Relaxed structures: RuIr

Biaxial strain was applied to RuIr in the (0001) plane. Positive strain is tensile. The atoms and the rest of the lattice relaxed, so that the only stress is the imposed one.

RuIr (P-6m2), relaxed in rev-vdW-DF2 (VASP):
{"group": "P-6m2", "cell": {"a": 2.726, "c": 4.334}, "sites": [["Ir", "1e", "2/3", "1/3", 0], ["Ru", "1b", 0, 0, 0.5]]}

RuIr (P-6m2), relaxed in r2SCAN+rVV10 (VASP):
{"group": "P-6m2", "cell": {"a": 2.718, "c": 4.323}, "sites": [["Ir", "1e", "2/3", "1/3", 0], ["Ru", "1b", 0, 0, 0.5]]}

RuIr (P-6m2), -1% biaxial strain in the (0001) plane, relaxed in PBEsol (Quantum ESPRESSO):
{"group": "P-6m2", "cell": {"a": 2.681, "c": 4.331}, "sites": [["Ir", "1e", "2/3", "1/3", 0], ["Ru", "1b", 0, 0, 0.5]]}

RuIr (P-6m2), -1% biaxial strain in the (0001) plane, relaxed in rev-vdW-DF2 (VASP):
{"group": "P-6m2", "cell": {"a": 2.698, "c": 4.359}, "sites": [["Ir", "1e", "2/3", "1/3", 0], ["Ru", "1b", 0, 0, 0.5]]}

RuIr (P-6m2), -1% biaxial strain in the (0001) plane, relaxed in r2SCAN+rVV10 (VASP):
{"group": "P-6m2", "cell": {"a": 2.691, "c": 4.347}, "sites": [["Ir", "1e", "2/3", "1/3", 0], ["Ru", "1b", 0, 0, 0.5]]}

RuIr (P-6m2), -1% biaxial strain in the (0001) plane, relaxed in PBE (CP2K):
{"group": "P-6m2", "cell": {"a": 2.708, "c": 4.376}, "sites": [["Ir", "1e", "2/3", "1/3", 0], ["Ru", "1b", 0, 0, 0.5]]}

RuIr (P-6m2), -2% biaxial strain in the (0001) plane, relaxed in PBEsol (Quantum ESPRESSO):
{"group": "P-6m2", "cell": {"a": 2.654, "c": 4.355}, "sites": [["Ir", "1e", "2/3", "1/3", 0], ["Ru", "1b", 0, 0, 0.5]]}

RuIr (P-6m2), -2% biaxial strain in the (0001) plane, relaxed in rev-vdW-DF2 (VASP):
{"group": "P-6m2", "cell": {"a": 2.671, "c": 4.384}, "sites": [["Ir", "1e", "2/3", "1/3", 0], ["Ru", "1b", 0, 0, 0.5]]}

RuIr (P-6m2), -2% biaxial strain in the (0001) plane, relaxed in r2SCAN+rVV10 (VASP):
{"group": "P-6m2", "cell": {"a": 2.663, "c": 4.372}, "sites": [["Ir", "1e", "2/3", "1/3", 0], ["Ru", "1b", 0, 0, 0.5]]}

RuIr (P-6m2), -2% biaxial strain in the (0001) plane, relaxed in PBE (CP2K):
{"group": "P-6m2", "cell": {"a": 2.681, "c": 4.4}, "sites": [["Ir", "1e", "2/3", "1/3", 0], ["Ru", "1b", 0, 0, 0.5]]}

RuIr (P-6m2), -3% biaxial strain in the (0001) plane, relaxed in PBEsol (Quantum ESPRESSO):
{"group": "P-6m2", "cell": {"a": 2.627, "c": 4.38}, "sites": [["Ir", "1e", "2/3", "1/3", 0], ["Ru", "1b", 0, 0, 0.5]]}

RuIr (P-6m2), -3% biaxial strain in the (0001) plane, relaxed in rev-vdW-DF2 (VASP):
{"group": "P-6m2", "cell": {"a": 2.644, "c": 4.409}, "sites": [["Ir", "1e", "2/3", "1/3", 0], ["Ru", "1b", 0, 0, 0.5]]}

RuIr (P-6m2), -3% biaxial strain in the (0001) plane, relaxed in r2SCAN+rVV10 (VASP):
{"group": "P-6m2", "cell": {"a": 2.636, "c": 4.397}, "sites": [["Ir", "1e", "2/3", "1/3", 0], ["Ru", "1b", 0, 0, 0.5]]}

RuIr (P-6m2), -3% biaxial strain in the (0001) plane, relaxed in PBE (CP2K):
{"group": "P-6m2", "cell": {"a": 2.653, "c": 4.424}, "sites": [["Ir", "1e", "2/3", "1/3", 0], ["Ru", "1b", 0, 0, 0.5]]}

RuIr (P-6m2), -3% biaxial strain in the (0001) plane, other dimensions held, relaxed in PBEsol (Quantum ESPRESSO):
{"group": "P-6m2", "cell": {"a": 2.627, "c": 4.307}, "sites": [["Ir", "1e", "2/3", "1/3", 0], ["Ru", "1b", 0, 0, 0.5]]}

RuIr (P-6m2), -3% biaxial strain in the (0001) plane, other dimensions held, relaxed in rev-vdW-DF2 (VASP):
{"group": "P-6m2", "cell": {"a": 2.644, "c": 4.334}, "sites": [["Ir", "1e", "2/3", "1/3", 0], ["Ru", "1b", 0, 0, 0.5]]}

RuIr (P-6m2), -3% biaxial strain in the (0001) plane, other dimensions held, relaxed in r2SCAN+rVV10 (VASP):
{"group": "P-6m2", "cell": {"a": 2.636, "c": 4.323}, "sites": [["Ir", "1e", "2/3", "1/3", 0], ["Ru", "1b", 0, 0, 0.5]]}

RuIr (P-6m2), -3% biaxial strain in the (0001) plane, other dimensions held, relaxed in PBE (CP2K):
{"group": "P-6m2", "cell": {"a": 2.653, "c": 4.351}, "sites": [["Ir", "1e", "2/3", "1/3", 0], ["Ru", "1b", 0, 0, 0.5]]}
